Crystal record: RuRhNiAl (F-43m)

This crystal was modelled from RuCoNiAl (F-43m; itself made from Co2NiAl by substitution) by replacing Co by Rh.

Method
We optimised the atoms and lattice with plane-wave PBEsol in VASP, keeping the symmetry. We then ran r2SCAN (GPAW) on the result. For comparison we relaxed it with the machine-learned potential PET-OMat-S.

Computing times, on virtual CPUs of a shared server
Method | k-points | One run
PBEsol (VASP) | 11×11×11 | not given
r2SCAN (GPAW) | 11×11×11 | 21 min on 2 CPUs
PET-OMat-S | n/a | under 1 s on 1 CPU
One run is the wall time to compute the 4-atom cell from scratch, at fixed geometry with those k-points, plus any analysis of its bands, orbitals and charges, which differs between methods.

The plasma energy is the unscreened one, from the bands' slopes on the Fermi surface, which was sampled on a fine grid of its own, and not on the k-mesh. It is not the plasmon's energy, which is shifted by transitions between bands. Among metals that have been measured, Drude fits to optical data mostly come within 10% of such values for simple and noble metals. They are up to about 40% lower for transition metals and their compounds, and lower still for strongly correlated ones. Bulk RuRhNiAl was computed with parallel spins. At its relaxed geometry under PBEsol, the lower of two antiparallel starts ends within 15 meV per magnetic atom, so the true order is left open.

Properties
Property | Method and value
Formation energy (eV/atom) | PBEsol gives −0.307, PET-OMat-S gives −0.323
Spin moment per atom (μB) | PBEsol gives 0.12, r2SCAN gives 0.50
Volume per atom (Å³) | PBEsol gives 12.61, PET-OMat-S gives 13.10
Drude plasma energy (mean over directions), in eV | PBEsol gives 4.20

It has no band gap in PBEsol, and the states at the Fermi level are mainly Ni d, Ru d and Rh d. In GPAW, PBEsol gives a spin moment per atom of 0.23 μB.

Stability
At 0 K, PBEsol finds no imaginary vibration at the zone centre.

Structure
The crystal is cubic (F-43m). Its primitive cell in extended XYZ format, in Å:
4
Lattice="0 2.9328 2.9328 2.9328 0 2.9328 2.9328 2.9328 0" pbc="T T T"
Al 0 0 0
Rh 4.399 4.399 4.399
Ni 2.933 2.933 2.933
Ru 1.466 1.466 1.466